Crystal record: Tb6Cr16GeSi6 (Fm-3m)

The starting structure is that of Sc6Ni16Ge7 (Fm-3m), with Sc replaced by Tb, Ni replaced by Cr, and the Ge on one of its sites replaced by Si.

VASP relaxed the atoms and the lattice in PBE, with PBE PAW potentials (Si, Cr_pv, Ge_d, Tb_3), a 520 eV cutoff, Gaussian smearing of 0.1 eV and 4×4×4 k-points along the computed cell's own vectors. The spins are collinear and spin–orbit coupling is left out, so no moment has an orbital part. An atom's moment is the part within a sphere round it, so the atoms' moments needn't add up to the cell's.

Computing times, on virtual CPUs of a shared Intel Xeon server
Method | k-points | Work | Runs | Total CPU time
PBE (VASP) | 4×4×4 | 1 cell of 29 atoms, relaxed | 4 | 3.7 h
A total includes any relaxation, mostly from another method's geometry, and further runs for band edges, spin states, other properties or references, whose cells and meshes can differ.

The 4f electrons of Tb are frozen in the core, as in Tb³⁺, so no computed moment includes theirs. By Hund's rules the free ion has 9 μB, from spin and orbit together, and a crystal's field can lower that. The PBE formation energy is against the pure elements, each relaxed by the same method, and has no fitted corrections. In a test on known compounds, such values lay typically 0.05 eV per atom from measured enthalpies, and over 0.18 in one case of ten. It doesn't show whether the crystal is stable against other compounds.

The crystal is cubic (Fm-3m). Its 29-atom cell in fractional coordinates:
a, b, c = 8.688, 8.688, 8.688 Å; α, β, γ = 60°, 60°, 60°
Si 0 0 0.5
Si 0.5 0 0.5
Si 0 0.5 0
Si 0.5 0.5 0
Si 0.5 0 0
Si 0 0.5 0.5
Cr 0.3605 0.3605 0.3605
Cr 0.5237 0.8254 0.8254
Cr 0.6395 0.6395 0.0815
Cr 0.1746 0.1746 0.4763
Cr 0.8254 0.8254 0.5237
Cr 0.1746 0.1746 0.1746
Cr 0.8254 0.8254 0.8254
Cr 0.3605 0.3605 0.9185
Cr 0.8254 0.5237 0.8254
Cr 0.6395 0.6395 0.6395
Cr 0.3605 0.9185 0.3605
Cr 0.0815 0.6395 0.6395
Cr 0.6395 0.0815 0.6395
Cr 0.1746 0.4763 0.1746
Cr 0.9185 0.3605 0.3605
Cr 0.4763 0.1746 0.1746
Ge 0.5 0.5 0.5
Tb 0.2151 0.7849 0.7849
Tb 0.2151 0.7849 0.2151
Tb 0.7849 0.2151 0.2151
Tb 0.7849 0.2151 0.7849
Tb 0.7849 0.7849 0.2151
Tb 0.2151 0.2151 0.7849

Spin moments in μB, without the 4f electrons of Tb, in the same order of atoms:
PBE: 0.00 0.00 0.00 0.00 0.00 0.00 0.00 0.00 0.00 0.00 0.00 0.00 0.00 0.00 0.00 0.00 0.00 0.00 0.00 0.00 0.00 0.00 0.00 0.00 0.00 0.00 0.00 0.00 0.00

Net spin moment of the 29-atom cell, without the 4f electrons of Tb: PBE gives 0.00 μB
Formation energy: PBE gives −0.110 eV/atom
Volume: PBE gives 15.99 Å³ per atom

In PBE the state given has no atom with a moment of 0.1 μB or more, and no gap or one of under 0.1 eV. Its spins started with sizes of 3 μB on Cr. The crystal was relaxed from a start with parallel spins. No antiparallel start was tried, and one might keep its moments. The relaxation kept the symmetry of the atoms and their starting spins. Any distortions of under 0.02 Å were then averaged out.